Relaxed structures: BiRuO3

Superlattices of BiRuO3 and BiFeO3 were built with (0001) interfaces. Each has n planes of Ru and then n of Fe, and n was varied. Indices refer to the conventional cell of the ordered crystal (R3c). Each stands free: its atoms and lattice relaxed, so the two kinds of layer share one in-plane lattice. The two pure crystals are given unstrained, in the same structure.

Bi2FeRuO6 (R3), 2 + 2 superlattice, spin-polarized, relaxed in PBEsol (VASP) (doubtful):
{"group": "R3", "cell": {"a": 5.617, "c": 26.665}, "sites": [["Bi", "3a", 0, 0, 0.0052], ["Bi", "3a", 0, 0, 0.2525], ["Bi", "3a", 0, 0, 0.5056], ["Bi", "3a", 0, 0, 0.7573], ["Fe", "3a", 0, 0, 0.1371], ["Fe", "3a", 0, 0, 0.8897], ["O", "9b", 0.0901, 0.7415, 0.8553], ["O", "9b", 0.0911, 0.3526, 0.6068], ["O", "9b", 0.0939, 0.7333, 0.3565], ["O", "9b", 0.0956, 0.3502, 0.1035], ["Ru", "3a", 0, 0, 0.3907], ["Ru", "3a", 0, 0, 0.6417]]}
